Relaxed structures from a DFT study of interstitial Cu in Dy2O3 (Ia-3)

They can include metastable forms and reference structures, such as a clean host or a free molecule. Learned potentials proposed many of the starting structures, and made any amorphous part.

A periodic cell (CuDy32O48, charge +1), relaxed in r2SCAN:
81
Lattice="0 0 -10.5989 0 10.5989 0 10.5989 0 0" pbc="T T T"
Dy 2.68 8.287 -10.597
Cu 0.209 2.46 -10.236
O 3.838 1.38 -9.575
O 6.811 3.928 -9.569
O 1.532 6.671 -9.537
O 9.076 9.193 -9.524
O 9.536 1.469 -9.219
O 1.097 3.813 -9.217
O 6.364 6.803 -9.228
O 4.259 9.105 -9.23
O 6.691 1.046 -9.109
O 3.962 4.268 -9.106
O 9.26 6.332 -9.121
O 1.351 9.544 -9.126
Dy 5.327 2.649 -8.283
Dy 0.013 7.934 -8.268
Dy 2.983 0.01 -7.971
Dy 7.63 5.299 -7.958
Dy 2.344 5.311 -7.929
Dy 8.29 10.587 -7.927
Dy 5.312 7.956 -7.612
Dy 0.008 2.655 -7.495
O 1.385 1.04 -6.774
O 9.237 4.264 -6.783
O 3.943 6.35 -6.799
O 6.683 9.559 -6.797
O 4.262 1.494 -6.686
O 6.363 3.81 -6.679
O 1.07 6.798 -6.665
O 9.565 9.098 -6.662
O 6.813 6.675 -6.359
O 3.804 9.237 -6.369
O 9.123 1.373 -6.327
O 1.504 3.926 -6.33
Dy 2.681 2.301 -5.298
Dy 7.946 3.003 -5.3
Dy 0.013 5.321 -5.299
Dy 5.324 5.311 -5.307
Dy 2.676 7.623 -5.3
Dy 7.951 8.285 -5.298
Dy 0.018 10.58 -5.292
Dy 5.296 10.594 -5.308
O 6.796 1.376 -4.274
O 3.827 3.928 -4.271
O 9.107 6.67 -4.248
O 1.53 9.24 -4.236
O 1.069 1.486 -3.921
O 9.557 3.821 -3.938
O 4.274 6.806 -3.94
O 6.347 9.103 -3.94
O 3.928 1.04 -3.799
O 6.694 4.263 -3.808
O 1.39 6.351 -3.813
O 9.238 9.549 -3.804
Dy 5.319 2.652 -3.02
Dy 0.015 7.943 -3.017
Dy 3.021 5.312 -2.674
Dy 8.308 5.303 -2.653
Dy 7.605 10.594 -2.674
Dy 2.31 0.008 -2.64
Dy 0.003 2.666 -2.384
Dy 5.31 7.957 -2.316
O 9.217 1.036 -1.527
O 1.418 4.26 -1.527
O 6.693 6.349 -1.508
O 3.933 9.563 -1.497
O 6.328 1.491 -1.389
O 4.325 3.833 -1.397
O 9.575 6.81 -1.381
O 1.066 9.079 -1.39
O 6.816 9.224 -1.054
O 1.418 1.428 -0.954
O 9.17 3.906 -1.013
O 3.822 6.677 -1.049
Dy 10.529 10.426 -0.058
Dy 7.892 2.302 -0.037
Dy 2.805 3.034 -0.029
Dy 5.336 5.33 -0.006
Dy 0.048 5.375 -0.042
Dy 7.946 7.596 -0.003
Dy 5.317 10.58 -0.002

A periodic cell (CuDy32O48, atomic moments summing to 0.8 μB), relaxed in r2SCAN:
81
Lattice="0 0 -10.5989 0 10.5989 0 10.5989 0 0" pbc="T T T"
Dy 10.585 0.002 -10.576
Dy 7.917 2.268 -10.578
Dy 5.307 5.285 -10.569
Dy 7.96 7.576 -10.598
Dy 2.612 8.252 -10.592
Dy 5.276 10.563 -10.579
Dy 2.655 2.972 -10.549
Dy 10.535 5.218 -10.427
O 3.792 1.339 -9.533
O 6.783 3.905 -9.529
O 1.467 6.637 -9.503
O 9.1 9.2 -9.548
O 9.53 1.479 -9.208
O 1.046 3.75 -9.152
O 6.345 6.795 -9.22
O 4.215 9.071 -9.22
O 6.642 1.014 -9.084
O 3.917 4.245 -9.075
O 9.196 6.344 -9.051
O 1.353 9.532 -9.088
Dy 5.275 2.627 -8.276
Dy 10.591 7.938 -8.247
Dy 8.263 10.56 -7.95
Dy 2.292 5.28 -7.893
Dy 7.571 5.288 -7.918
Dy 2.965 10.582 -7.934
Dy 10.564 2.62 -7.569
Dy 5.274 7.936 -7.605
O 1.35 1.031 -6.778
O 9.19 4.23 -6.788
O 3.901 6.346 -6.774
O 6.636 9.54 -6.791
O 4.228 1.482 -6.653
O 6.279 3.816 -6.685
O 9.533 9.092 -6.653
O 1.019 6.767 -6.619
O 9.057 1.331 -6.359
O 1.456 3.911 -6.304
O 6.763 6.668 -6.337
O 3.779 9.215 -6.341
Dy 10.567 0.015 -5.293
Dy 2.621 2.303 -5.272
Dy 7.854 2.915 -5.337
Dy 10.534 5.238 -5.25
Dy 5.284 5.292 -5.294
Dy 2.636 7.618 -5.284
Dy 7.913 8.286 -5.295
Dy 5.26 10.572 -5.284
O 9.051 6.67 -4.262
O 1.467 9.26 -4.255
O 6.738 1.332 -4.244
O 3.801 3.908 -4.246
O 9.36 3.594 -3.976
O 1.02 1.491 -3.904
O 4.27 6.783 -3.907
O 6.317 9.089 -3.908
O 3.898 1.029 -3.788
O 6.613 4.227 -3.805
O 1.44 6.485 -3.755
O 9.178 9.583 -3.811
Dy 5.282 2.619 -2.981
Dy 10.553 8.052 -3.001
Dy 8.265 5.222 -2.662
Dy 2.289 0.007 -2.627
Dy 3.096 5.281 -2.628
Dy 7.572 10.595 -2.633
Cu 0.419 5.405 -2.505
Dy 10.555 2.64 -2.313
Dy 5.303 7.936 -2.278
O 9.203 1.018 -1.48
O 6.688 6.324 -1.477
O 3.903 9.531 -1.48
O 6.31 1.464 -1.355
O 9.633 6.735 -1.363
O 1.017 9.115 -1.362
O 4.275 3.786 -1.349
O 1.448 4.266 -1.325
O 1.476 1.38 -1.028
O 9.056 3.887 -0.979
O 3.827 6.661 -1.01
O 6.793 9.201 -1.022

A periodic cell (CuDy32O48, atomic moments summing to 0.7 μB), relaxed in r2SCAN:
81
Lattice="0 0 -10.5989 0 10.5989 0 10.5989 0 0" pbc="T T T"
Dy 0.029 0.028 -10.571
Dy 7.966 2.345 -10.556
Dy 2.636 3.015 -10.568
Dy 0.032 5.279 -10.575
Dy 5.308 5.286 -10.595
Dy 8.109 7.555 -10.592
Dy 2.621 8.293 -10.593
Cu 5.91 8.551 -9.881
O 9.218 9.199 -9.6
O 3.753 1.421 -9.472
O 6.807 3.963 -9.515
O 1.5 6.67 -9.528
O 9.531 1.474 -9.204
O 1.037 3.796 -9.196
O 6.301 6.731 -9.181
O 4.143 9.078 -9.167
O 6.633 1.174 -9.086
O 3.922 4.281 -9.087
O 9.243 6.333 -9.078
O 1.382 9.572 -9.07
Dy 0.025 7.964 -8.261
Dy 5.284 2.702 -8.222
Dy 8.175 10.504 -8.035
Dy 2.981 0.01 -7.893
Dy 2.311 5.305 -7.914
Dy 7.604 5.314 -7.907
Dy 10.566 2.628 -7.588
Dy 5.313 7.99 -7.433
O 1.357 1.051 -6.767
O 9.219 4.256 -6.775
O 3.915 6.334 -6.735
O 9.523 9.097 -6.676
O 4.241 1.52 -6.614
O 6.346 3.832 -6.629
O 1.047 6.798 -6.641
O 6.663 9.607 -6.64
O 9.055 1.351 -6.358
O 1.481 3.926 -6.324
O 6.793 6.697 -6.286
O 3.802 9.244 -6.273
Dy 10.557 0.01 -5.31
Dy 2.627 2.325 -5.263
Dy 7.951 2.977 -5.288
Dy 5.301 5.312 -5.254
Dy 10.594 5.3 -5.284
Dy 2.641 7.606 -5.261
Dy 5.29 0.038 -5.221
Dy 7.952 8.32 -5.247
O 1.477 9.233 -4.255
O 6.797 1.389 -4.202
O 3.798 3.947 -4.229
O 9.113 6.68 -4.233
O 1.018 1.493 -3.916
O 9.554 3.797 -3.915
O 4.256 6.81 -3.891
O 6.338 9.125 -3.867
O 6.679 4.268 -3.779
O 1.379 6.342 -3.785
O 9.221 9.571 -3.773
O 3.911 1.086 -3.744
Dy 5.302 2.686 -2.979
Dy 0.014 7.961 -2.992
Dy 2.29 0.006 -2.646
Dy 7.614 0.013 -2.607
Dy 2.991 5.31 -2.623
Dy 8.308 5.298 -2.641
Dy 0.001 2.65 -2.292
Dy 5.301 7.963 -2.273
O 9.237 1.061 -1.467
O 1.379 4.258 -1.477
O 6.71 6.348 -1.468
O 3.915 9.581 -1.474
O 6.376 1.558 -1.362
O 9.636 6.765 -1.382
O 1.036 9.118 -1.365
O 4.252 3.794 -1.347
O 1.523 1.391 -1.039
O 9.118 3.94 -1.023
O 3.805 6.674 -1.021
O 6.78 9.219 -1.029
Dy 5.217 0.226 -0.029

A periodic cell (CuDy32O48, charge -1), relaxed in r2SCAN:
81
Lattice="0 0 -10.5989 0 10.5989 0 10.5989 0 0" pbc="T T T"
Dy 2.675 2.974 -10.568
Dy 0.216 5.451 -10.577
Dy 8.01 7.618 -10.577
Dy 2.693 8.267 -10.589
Dy 5.27 10.508 -10.569
Dy 0.025 10.596 -10.578
O 3.808 1.347 -9.524
O 9.14 9.253 -9.532
O 6.892 3.855 -9.39
O 1.61 6.735 -9.422
O 6.419 6.732 -9.25
O 9.578 1.451 -9.209
O 1.145 3.854 -9.198
O 4.244 9.05 -9.192
O 6.649 0.975 -9.088
O 4.01 4.23 -9.114
O 1.409 9.596 -9.107
O 9.331 6.476 -9.007
Dy 5.328 2.646 -8.257
Dy 0.071 7.998 -8.214
Dy 3.014 0 -7.915
Dy 8.331 0.006 -7.929
Dy 2.396 5.289 -7.912
Dy 7.707 5.313 -7.925
Dy 0.022 2.676 -7.65
Dy 5.358 7.929 -7.628
O 1.403 1.06 -6.774
O 3.964 6.388 -6.803
O 6.705 9.552 -6.789
O 6.378 3.797 -6.676
O 9.293 4.257 -6.745
O 4.284 1.504 -6.646
O 1.088 6.793 -6.613
O 9.594 9.141 -6.637
O 6.834 6.683 -6.353
O 9.149 1.389 -6.343
O 1.552 3.928 -6.311
O 3.854 9.232 -6.325
Dy 0.025 0.036 -5.28
Dy 5.327 0.029 -5.266
Dy 2.718 2.314 -5.25
Dy 7.985 3.009 -5.305
Dy 0.049 5.295 -5.255
Dy 5.314 5.296 -5.345
Dy 2.693 7.628 -5.28
Dy 7.979 8.29 -5.3
O 9.142 6.685 -4.28
O 6.859 1.392 -4.235
O 3.872 3.932 -4.239
O 1.533 9.253 -4.25
O 6.733 4.359 -4.002
O 1.069 1.528 -3.884
O 4.275 6.79 -3.928
O 6.369 9.096 -3.927
O 3.96 1.025 -3.789
O 9.564 3.805 -3.835
O 1.408 6.358 -3.777
O 9.259 9.559 -3.797
Dy 0.024 7.951 -2.996
Dy 5.511 2.775 -2.866
Dy 3.016 5.286 -2.651
Dy 8.203 5.293 -2.666
Dy 7.6 10.547 -2.654
Dy 2.36 0.007 -2.635
Dy 0.041 2.624 -2.291
Dy 5.303 7.947 -2.304
O 9.211 1.079 -1.503
O 1.337 4.262 -1.495
O 6.719 6.493 -1.536
O 3.922 9.517 -1.473
O 6.216 1.23 -1.413
O 4.145 3.764 -1.387
O 6.946 3.788 -1.416
O 9.624 6.824 -1.36
O 1.072 9.087 -1.359
O 1.511 1.366 -1.038
O 3.843 6.626 -1.047
O 6.825 9.205 -1.001
Dy 5.486 5.125 -0.156
Dy 7.781 2.094 -0.061
Cu 8.431 4.448 -0.107

A periodic cell (CuDy32O48, charge -2, atomic moments summing to 0.7 μB), relaxed in r2SCAN:
81
Lattice="0 0 -10.5989 0 10.5989 0 10.5989 0 0" pbc="T T T"
Dy 10.515 5.3 -10.588
O 3.779 1.328 -9.577
Cu 9.647 3.051 -9.557
O 6.57 3.932 -9.621
O 1.481 6.645 -9.566
O 9.053 9.252 -9.603
O 6.344 6.745 -9.294
O 6.695 1.073 -9.22
O 1.115 3.747 -9.165
O 4.245 9.047 -9.249
O 1.402 9.488 -9.153
O 3.88 4.247 -9.148
O 9.216 6.476 -9.122
O 10.111 1.163 -8.949
Dy 5.268 2.637 -8.352
Dy 10.593 7.977 -8.308
Dy 7.743 5.11 -8.139
Dy 8.343 0.092 -8.025
Dy 2.3 5.291 -7.981
Dy 2.967 10.567 -7.975
Dy 5.355 7.913 -7.665
Dy 0.074 2.648 -7.371
O 3.923 6.369 -6.869
O 6.697 9.577 -6.862
O 6.356 3.769 -6.765
O 1.456 0.979 -6.688
O 4.265 1.482 -6.702
O 9.239 4.327 -6.666
O 1.044 6.821 -6.688
O 9.556 9.134 -6.702
O 6.824 6.662 -6.409
O 3.831 9.217 -6.375
O 9.123 1.38 -6.282
O 1.56 3.96 -6.272
Dy 5.324 0.01 -5.352
Dy 5.313 5.303 -5.426
Dy 7.949 8.277 -5.373
Dy 2.703 2.276 -5.273
Dy 7.947 3.026 -5.329
Dy 10.593 5.34 -5.276
Dy 2.661 7.617 -5.341
Dy 0.005 10.572 -5.287
O 6.795 1.388 -4.289
O 3.831 3.934 -4.298
O 9.1 6.697 -4.28
O 1.505 9.215 -4.264
O 9.569 3.804 -3.962
O 6.663 4.319 -3.974
O 4.25 6.779 -4.003
O 6.343 9.093 -3.993
O 1.046 1.491 -3.932
O 3.942 1.024 -3.832
O 1.375 6.376 -3.805
O 9.222 9.543 -3.809
Dy 5.341 2.729 -3.013
Dy 10.579 7.934 -2.995
Dy 2.956 5.272 -2.698
Dy 8.196 5.294 -2.689
Dy 2.322 10.593 -2.667
Dy 7.568 10.579 -2.685
Dy 5.261 7.954 -2.383
Dy 10.566 2.651 -2.33
O 6.624 6.427 -1.568
O 9.136 1.082 -1.493
O 6.131 1.309 -1.509
O 1.335 4.242 -1.503
O 3.901 9.523 -1.514
O 4.135 3.772 -1.427
O 9.5 6.804 -1.396
O 1.059 9.066 -1.408
O 9.096 3.954 -1.24
O 1.473 1.345 -1.092
O 3.752 6.663 -1.148
O 6.768 9.208 -1.095
Dy 7.595 2.561 -0.361
Dy 5.266 5.274 -0.121
Dy 10.573 10.568 -0.052
Dy 2.607 2.958 -0.015
Dy 7.912 7.622 -0.029
Dy 2.635 8.248 -0.03
Dy 5.291 10.543 -0.011

A periodic cell (CuDy32O48, charge -3), relaxed in r2SCAN:
81
Lattice="0 0 -10.5989 0 10.5989 0 10.5989 0 0" pbc="T T T"
Dy 2.561 2.947 -10.536
Dy 7.941 7.632 -10.548
O 3.787 1.362 -9.53
O 6.769 3.913 -9.547
O 1.481 6.714 -9.538
O 9.104 9.269 -9.51
O 9.539 1.512 -9.235
O 0.976 3.867 -9.196
O 6.312 6.818 -9.207
O 4.242 9.138 -9.226
O 6.66 1.049 -9.096
O 3.895 4.225 -9.076
O 9.215 6.37 -9.088
O 1.344 9.582 -9.093
Dy 5.284 2.679 -8.276
Dy 10.571 7.966 -8.274
Dy 2.322 5.326 -7.959
Dy 7.565 5.311 -7.971
Dy 2.968 0.026 -7.949
Dy 8.261 10.588 -7.918
Dy 10.58 2.664 -7.617
Dy 5.284 7.965 -7.62
O 1.333 1.043 -6.799
O 9.223 4.261 -6.827
O 3.898 6.421 -6.804
O 6.651 9.559 -6.765
O 4.224 1.526 -6.679
O 6.345 3.82 -6.676
O 1.005 6.776 -6.719
O 9.532 9.092 -6.639
O 9.104 1.359 -6.373
O 1.505 3.917 -6.396
O 6.784 6.692 -6.427
O 3.773 9.29 -6.373
Dy 2.575 7.697 -5.356
Dy 5.276 0.043 -5.284
Dy 10.537 0.003 -5.287
Dy 2.636 2.318 -5.295
Dy 7.958 2.989 -5.341
Dy 0.052 5.296 -5.321
Dy 5.313 5.421 -5.209
Dy 7.815 8.197 -5.157
O 6.798 1.361 -4.301
O 3.731 3.942 -4.335
O 9.251 6.709 -4.332
O 1.454 9.288 -4.262
O 9.651 3.803 -3.962
O 3.989 7.091 -3.957
O 1.019 1.504 -3.923
O 6.896 4.067 -3.857
O 6.268 9.231 -3.892
O 3.896 1.074 -3.813
O 1.359 6.347 -3.822
O 9.185 9.558 -3.778
Dy 5.287 2.762 -2.95
Dy 0.033 7.966 -3.014
Dy 7.565 0.032 -2.655
Dy 3.077 5.328 -2.653
Cu 5.929 5.421 -2.74
Dy 8.433 5.381 -2.714
Dy 2.308 0.027 -2.648
Dy 5.343 7.869 -2.373
Dy 0.003 2.684 -2.298
O 9.209 1.063 -1.499
O 1.34 4.278 -1.481
O 3.895 9.611 -1.474
O 6.336 1.518 -1.377
O 9.632 6.857 -1.369
O 1.037 9.136 -1.376
O 4.026 3.552 -1.292
O 6.905 6.32 -1.231
O 1.447 1.359 -1.033
O 9.139 3.93 -1.012
O 6.795 9.254 -1.023
O 3.749 6.695 -0.938
Dy 5.275 5.227 -0.117
Dy 5.279 0.015 -0.026
Dy 10.559 0.002 -0.009
Dy 7.931 2.343 -0.019
Dy 0.009 5.336 -0.01
Dy 2.653 8.329 -0.005

A periodic cell (CuDy32O48, charge +1), relaxed in r2SCAN:
81
Lattice="0 0 -10.5989 0 10.5989 0 10.5989 0 0" pbc="T T T"
Dy 5.255 5.327 -10.573
Dy 2.674 8.306 -10.594
Dy 0.032 10.573 -10.592
Dy 5.292 10.583 -10.598
Cu 8.263 4.887 -10.295
O 3.817 1.356 -9.542
O 6.801 3.906 -9.535
O 1.544 6.681 -9.537
O 9.123 9.199 -9.541
O 1.073 3.818 -9.259
O 9.571 1.458 -9.228
O 9.21 6.235 -9.175
O 6.36 6.806 -9.193
O 4.262 9.101 -9.218
O 6.685 1.018 -9.106
O 3.947 4.23 -9.083
O 1.372 9.525 -9.08
Dy 5.303 2.621 -8.271
Dy 0.008 7.926 -8.294
Dy 2.331 5.284 -7.929
Dy 2.989 10.593 -7.937
Dy 8.31 10.581 -7.932
Dy 7.564 5.322 -7.784
Dy 10.596 2.664 -7.631
Dy 5.296 7.962 -7.589
O 1.373 1.06 -6.809
O 9.224 4.266 -6.766
O 3.936 6.339 -6.785
O 6.681 9.558 -6.784
O 4.262 1.491 -6.67
O 1.049 6.783 -6.673
O 9.572 9.086 -6.68
O 6.342 3.799 -6.648
O 9.114 1.374 -6.351
O 1.5 3.918 -6.35
O 6.773 6.693 -6.275
O 3.802 9.228 -6.336
Dy 0.015 0 -5.316
Dy 2.652 2.301 -5.301
Dy 7.963 2.971 -5.278
Dy 0.026 5.288 -5.288
Dy 5.279 5.293 -5.268
Dy 2.652 7.606 -5.298
Dy 7.96 8.309 -5.288
Dy 5.299 10.595 -5.291
O 6.798 1.367 -4.251
O 9.117 6.675 -4.271
O 1.504 9.227 -4.263
O 3.807 3.915 -4.248
O 1.051 1.487 -3.928
O 9.563 3.796 -3.912
O 4.258 6.794 -3.918
O 6.348 9.098 -3.918
O 3.932 1.044 -3.8
O 6.679 4.252 -3.796
O 1.385 6.341 -3.791
O 9.236 9.563 -3.814
Dy 5.307 2.641 -2.982
Dy 0.014 7.962 -3.005
Dy 3.016 5.29 -2.663
Dy 8.303 5.319 -2.702
Dy 2.323 10.586 -2.658
Dy 7.608 10.586 -2.668
Dy 0.023 2.614 -2.319
Dy 5.305 7.944 -2.309
O 9.237 1.012 -1.489
O 1.42 4.208 -1.539
O 6.688 6.32 -1.467
O 3.941 9.54 -1.5
O 6.343 1.462 -1.377
O 4.281 3.806 -1.355
O 9.573 6.811 -1.386
O 1.064 9.087 -1.37
O 9.135 3.903 -1.067
O 6.795 9.224 -1.053
O 1.512 1.349 -1.043
O 3.798 6.667 -1.035
Dy 0.211 5.362 -0.089
Dy 7.956 2.173 -0.007
Dy 2.682 2.957 0
Dy 7.945 7.658 -0.015

A periodic cell (CuDy32O48, charge -3), relaxed in r2SCAN:
81
Lattice="0 0 -10.5989 0 10.5989 0 10.5989 0 0" pbc="T T T"
Dy 2.688 3.011 -10.569
Dy 8.01 7.494 -10.58
Dy 2.685 8.262 -10.597
Dy 5.294 10.482 -10.562
Dy 0.007 10.573 -10.597
Dy 0.076 5.426 -10.524
O 3.809 1.349 -9.533
O 9.15 9.232 -9.53
O 6.851 3.699 -9.378
O 1.61 6.729 -9.426
O 9.585 1.404 -9.196
O 1.157 3.843 -9.172
O 6.332 6.797 -9.23
O 4.225 9.054 -9.183
O 6.641 0.916 -9.065
O 4.007 4.237 -9.105
O 1.43 9.627 -9.136
O 9.385 6.556 -8.814
Dy 5.318 2.635 -8.265
Dy 0.116 8.039 -8.18
Dy 7.723 5.303 -8.058
Dy 3.016 0.008 -7.926
Dy 2.4 5.292 -7.924
Dy 8.335 10.576 -7.939
Dy 0.006 2.674 -7.664
Dy 5.354 7.925 -7.611
O 1.394 1.057 -6.778
O 9.284 4.247 -6.766
O 3.965 6.383 -6.791
O 6.707 9.546 -6.778
O 6.36 3.784 -6.671
O 4.262 1.497 -6.636
O 1.113 6.801 -6.6
O 9.605 9.153 -6.607
O 6.842 6.678 -6.368
O 9.139 1.387 -6.344
O 1.547 3.927 -6.313
O 3.841 9.248 -6.321
Dy 5.335 0.042 -5.277
Dy 0.015 0.064 -5.259
Dy 7.987 3.033 -5.31
Dy 0.027 5.295 -5.267
Dy 5.352 5.298 -5.344
Dy 2.698 7.627 -5.28
Dy 7.982 8.266 -5.302
Dy 2.709 2.323 -5.246
O 9.16 6.686 -4.277
O 1.547 9.273 -4.258
O 6.865 1.39 -4.247
O 3.879 3.934 -4.245
O 6.759 4.358 -3.994
O 6.363 9.106 -3.954
O 1.073 1.538 -3.883
O 9.597 3.795 -3.862
O 4.269 6.795 -3.948
O 3.96 1.023 -3.795
O 1.418 6.351 -3.792
O 9.256 9.558 -3.805
Dy 0.035 7.95 -3.016
Dy 5.517 2.777 -2.864
Dy 7.593 10.524 -2.651
Dy 2.349 0.036 -2.625
Dy 3.023 5.291 -2.635
Dy 8.228 5.267 -2.545
Dy 5.267 7.98 -2.34
Dy 0.031 2.669 -2.239
O 6.65 6.545 -1.696
O 9.218 1.028 -1.523
O 1.357 4.285 -1.472
O 3.902 9.551 -1.458
O 6.198 1.203 -1.435
O 6.931 3.737 -1.438
O 4.161 3.776 -1.392
O 9.716 6.89 -1.371
O 1.091 9.11 -1.382
O 3.827 6.654 -1.074
O 1.509 1.385 -1.022
O 6.822 9.184 -1.013
Dy 5.617 5.143 -0.176
Dy 7.803 2.066 -0.071
Cu 8.352 4.507 -0.057

A periodic cell (CuDy32O48, charge -2, atomic moments summing to 0.7 μB), relaxed in r2SCAN:
81
Lattice="0 0 -10.5989 0 10.5989 0 10.5989 0 0" pbc="T T T"
Dy 2.683 2.992 -10.569
Dy 8.014 7.533 -10.58
Dy 2.689 8.264 -10.592
Dy 5.284 10.492 -10.566
Dy 0.01 10.58 -10.588
Dy 0.15 5.442 -10.548
O 3.809 1.348 -9.527
O 9.142 9.236 -9.53
O 6.873 3.768 -9.384
O 1.611 6.731 -9.425
O 9.582 1.426 -9.203
O 1.152 3.848 -9.184
O 6.37 6.761 -9.235
O 4.236 9.053 -9.188
O 6.646 0.942 -9.078
O 4.014 4.233 -9.112
O 1.423 9.615 -9.125
O 9.367 6.525 -8.887
Dy 5.327 2.639 -8.264
Dy 0.101 8.024 -8.19
Dy 7.713 5.305 -7.991
Dy 3.015 0.003 -7.919
Dy 2.4 5.292 -7.92
Dy 8.335 10.59 -7.936
Dy 0.012 2.673 -7.656
Dy 5.351 7.927 -7.62
O 1.398 1.061 -6.778
O 9.287 4.253 -6.753
O 3.965 6.383 -6.795
O 6.706 9.547 -6.786
O 6.37 3.792 -6.674
O 4.272 1.504 -6.641
O 1.102 6.794 -6.603
O 9.6 9.148 -6.619
O 6.842 6.679 -6.367
O 9.144 1.389 -6.343
O 1.551 3.927 -6.314
O 3.848 9.242 -6.322
Dy 5.333 0.037 -5.274
Dy 0.021 0.053 -5.267
Dy 7.985 3.02 -5.306
Dy 0.039 5.293 -5.258
Dy 5.335 5.298 -5.345
Dy 2.696 7.631 -5.282
Dy 7.981 8.278 -5.301
Dy 2.711 2.317 -5.244
O 9.15 6.684 -4.277
O 1.543 9.268 -4.255
O 6.863 1.39 -4.241
O 3.875 3.935 -4.245
O 6.747 4.36 -3.999
O 1.067 1.537 -3.879
O 4.269 6.791 -3.939
O 6.365 9.101 -3.944
O 3.962 1.025 -3.792
O 9.577 3.801 -3.841
O 1.415 6.356 -3.786
O 9.257 9.559 -3.803
Dy 0.032 7.954 -3.009
Dy 5.509 2.773 -2.867
Dy 7.594 10.53 -2.651
Dy 2.354 0.026 -2.628
Dy 3.018 5.287 -2.643
Dy 8.207 5.285 -2.605
Dy 0.032 2.646 -2.256
Dy 5.28 7.969 -2.327
O 6.676 6.53 -1.631
O 9.212 1.046 -1.515
O 1.341 4.279 -1.481
O 3.91 9.535 -1.464
O 6.206 1.215 -1.426
O 4.151 3.771 -1.391
O 6.925 3.767 -1.434
O 9.684 6.865 -1.371
O 1.085 9.101 -1.373
O 3.837 6.637 -1.06
O 1.507 1.376 -1.026
O 6.826 9.19 -1.002
Dy 5.558 5.132 -0.172
Dy 7.791 2.078 -0.07
Cu 8.399 4.482 -0.084
